Relaxed structures: MgMoFe4

In MgMoFe4, one Mo atom in 4 was replaced by Ti or W. All runs used one cell of 24 atoms, in which the atoms and the lattice relaxed.

Ti substituting for Mo in MgMoFe4 (F-43m), 1 in 4, spin-polarized, relaxed in r2SCAN (doubtful):
{"group": "P-43m", "cell": {"a": 6.825}, "sites": [["Fe", "4e", 0.1236, 0.1236, 0.1236], ["Fe", "12i", 0.1231, 0.3748, 0.3748], ["Mg", "4e", 0.2507, 0.2507, 0.7493], ["Mo", "3d", 0, 0, 0.5], ["Ti", "1b", 0.5, 0.5, 0.5]]}

Ti substituting for Mo in MgMoFe4 (F-43m), 1 in 4, spin-polarized, relaxed in PBEsol (doubtful):
{"group": "P-43m", "cell": {"a": 6.659}, "sites": [["Fe", "4e", 0.1246, 0.1246, 0.1246], ["Fe", "12i", 0.1233, 0.3738, 0.3738], ["Mg", "4e", 0.2507, 0.2507, 0.7493], ["Mo", "3d", 0, 0, 0.5], ["Ti", "1b", 0.5, 0.5, 0.5]]}

W substituting for Mo in MgMoFe4 (F-43m), 1 in 4, spin-polarized, relaxed in r2SCAN (doubtful):
{"group": "P-43m", "cell": {"a": 6.816}, "sites": [["Fe", "4e", 0.1245, 0.1245, 0.1245], ["Fe", "12i", 0.1258, 0.3762, 0.3762], ["Mg", "4e", 0.2497, 0.2497, 0.7503], ["Mo", "3d", 0, 0, 0.5], ["W", "1b", 0.5, 0.5, 0.5]]}

W substituting for Mo in MgMoFe4 (F-43m), 1 in 4, spin-polarized, relaxed in PBEsol (doubtful):
{"group": "P-43m", "cell": {"a": 6.649}, "sites": [["Fe", "4e", 0.1253, 0.1253, 0.1253], ["Fe", "12i", 0.1266, 0.3755, 0.3755], ["Mg", "4e", 0.2492, 0.2492, 0.7508], ["Mo", "3d", 0, 0, 0.5], ["W", "1b", 0.5, 0.5, 0.5]]}
